Relaxed structures: In2GaTe3

Biaxial strain was applied to In2GaTe3 in the (0001) plane. Positive strain is tensile. Indices refer to the conventional cell of the ordered crystal (P-3m1). On the cubic axes of the simpler crystal in which Ga and In aren't told apart, (0001) is of the type {111}. The atoms and the rest of the lattice relaxed, so that the only stress is the imposed one.

In2GaTe3 (P-3m1), relaxed in vdW-DF2 (VASP):
{"group": "P-3m1", "cell": {"a": 4.579, "c": 11.347}, "sites": [["Ga", "1a", 0, 0, 0], ["In", "2d", "1/3", "2/3", 0.3275], ["Te", "1b", 0, 0, 0.5], ["Te", "2d", "1/3", "2/3", 0.8271]]}

In2GaTe3 (P-3m1), -2% biaxial strain in the (0001) plane, relaxed in r2SCAN (our DFT code):
{"group": "P-3m1", "cell": {"a": 4.235, "c": 10.833}, "sites": [["Ga", "1a", 0, 0, 0], ["In", "2d", "1/3", "2/3", 0.3261], ["Te", "1b", 0, 0, 0.5], ["Te", "2d", "1/3", "2/3", 0.8408]]}

In2GaTe3 (P-3m1), -2% biaxial strain in the (0001) plane, relaxed in PBEsol (our DFT code):
{"group": "P-3m1", "cell": {"a": 4.176, "c": 10.765}, "sites": [["Ga", "1a", 0, 0, 0], ["In", "2d", "1/3", "2/3", 0.3262], ["Te", "1b", 0, 0, 0.5], ["Te", "2d", "1/3", "2/3", 0.8442]]}

In2GaTe3 (P-3m1), -2% biaxial strain in the (0001) plane, relaxed in vdW-DF2 (VASP):
{"group": "P-3m1", "cell": {"a": 4.487, "c": 11.536}, "sites": [["Ga", "1a", 0, 0, 0], ["In", "2d", "1/3", "2/3", 0.328], ["Te", "1b", 0, 0, 0.5], ["Te", "2d", "1/3", "2/3", 0.8269]]}

In2GaTe3 (P-3m1), -1% biaxial strain in the (0001) plane, relaxed in r2SCAN (our DFT code):
{"group": "P-3m1", "cell": {"a": 4.278, "c": 10.736}, "sites": [["Ga", "1a", 0, 0, 0], ["In", "2d", "1/3", "2/3", 0.326], ["Te", "1b", 0, 0, 0.5], ["Te", "2d", "1/3", "2/3", 0.8396]]}

In2GaTe3 (P-3m1), -1% biaxial strain in the (0001) plane, relaxed in PBEsol (our DFT code):
{"group": "P-3m1", "cell": {"a": 4.219, "c": 10.654}, "sites": [["Ga", "1a", 0, 0, 0], ["In", "2d", "1/3", "2/3", 0.3261], ["Te", "1b", 0, 0, 0.5], ["Te", "2d", "1/3", "2/3", 0.8434]]}

In2GaTe3 (P-3m1), -1% biaxial strain in the (0001) plane, relaxed in vdW-DF2 (VASP):
{"group": "P-3m1", "cell": {"a": 4.533, "c": 11.443}, "sites": [["Ga", "1a", 0, 0, 0], ["In", "2d", "1/3", "2/3", 0.3278], ["Te", "1b", 0, 0, 0.5], ["Te", "2d", "1/3", "2/3", 0.8269]]}

In2GaTe3 (P-3m1), +1% biaxial strain in the (0001) plane, relaxed in r2SCAN (our DFT code):
{"group": "P-3m1", "cell": {"a": 4.364, "c": 10.518}, "sites": [["Ga", "1a", 0, 0, 0], ["In", "2d", "1/3", "2/3", 0.3257], ["Te", "1b", 0, 0, 0.5], ["Te", "2d", "1/3", "2/3", 0.8389]]}

In2GaTe3 (P-3m1), +1% biaxial strain in the (0001) plane, relaxed in PBEsol (our DFT code):
{"group": "P-3m1", "cell": {"a": 4.304, "c": 10.404}, "sites": [["Ga", "1a", 0, 0, 0], ["In", "2d", "1/3", "2/3", 0.3258], ["Te", "1b", 0, 0, 0.5], ["Te", "2d", "1/3", "2/3", 0.8429]]}

In2GaTe3 (P-3m1), +1% biaxial strain in the (0001) plane, relaxed in vdW-DF2 (VASP):
{"group": "P-3m1", "cell": {"a": 4.625, "c": 11.246}, "sites": [["Ga", "1a", 0, 0, 0], ["In", "2d", "1/3", "2/3", 0.3272], ["Te", "1b", 0, 0, 0.5], ["Te", "2d", "1/3", "2/3", 0.8275]]}

In2GaTe3 (P-3m1), +2% biaxial strain in the (0001) plane, relaxed in r2SCAN (our DFT code):
{"group": "P-3m1", "cell": {"a": 4.408, "c": 10.394}, "sites": [["Ga", "1a", 0, 0, 0], ["In", "2d", "1/3", "2/3", 0.3254], ["Te", "1b", 0, 0, 0.5], ["Te", "2d", "1/3", "2/3", 0.839]]}

In2GaTe3 (P-3m1), +2% biaxial strain in the (0001) plane, relaxed in PBEsol (our DFT code):
{"group": "P-3m1", "cell": {"a": 4.347, "c": 10.256}, "sites": [["Ga", "1a", 0, 0, 0], ["In", "2d", "1/3", "2/3", 0.3255], ["Te", "1b", 0, 0, 0.5], ["Te", "2d", "1/3", "2/3", 0.843]]}

In2GaTe3 (P-3m1), +2% biaxial strain in the (0001) plane, relaxed in vdW-DF2 (VASP):
{"group": "P-3m1", "cell": {"a": 4.671, "c": 11.143}, "sites": [["Ga", "1a", 0, 0, 0], ["In", "2d", "1/3", "2/3", 0.3271], ["Te", "1b", 0, 0, 0.5], ["Te", "2d", "1/3", "2/3", 0.8279]]}

In2GaTe3 (P-3m1), +2% biaxial strain in the (0001) plane, other dimensions held, relaxed in r2SCAN (our DFT code):
{"group": "P-3m1", "cell": {"a": 4.408, "c": 10.637}, "sites": [["Ga", "1a", 0, 0, 0], ["In", "2d", "1/3", "2/3", 0.3258], ["Te", "1b", 0, 0, 0.5], ["Te", "2d", "1/3", "2/3", 0.8363]]}

In2GaTe3 (P-3m1), +2% biaxial strain in the (0001) plane, other dimensions held, relaxed in PBEsol (our DFT code):
{"group": "P-3m1", "cell": {"a": 4.347, "c": 10.535}, "sites": [["Ga", "1a", 0, 0, 0], ["In", "2d", "1/3", "2/3", 0.3259], ["Te", "1b", 0, 0, 0.5], ["Te", "2d", "1/3", "2/3", 0.8413]]}

In2GaTe3 (P-3m1), +2% biaxial strain in the (0001) plane, other dimensions held, relaxed in vdW-DF2 (VASP):
{"group": "P-3m1", "cell": {"a": 4.671, "c": 11.346}, "sites": [["Ga", "1a", 0, 0, 0], ["In", "2d", "1/3", "2/3", 0.3276], ["Te", "1b", 0, 0, 0.5], ["Te", "2d", "1/3", "2/3", 0.8251]]}
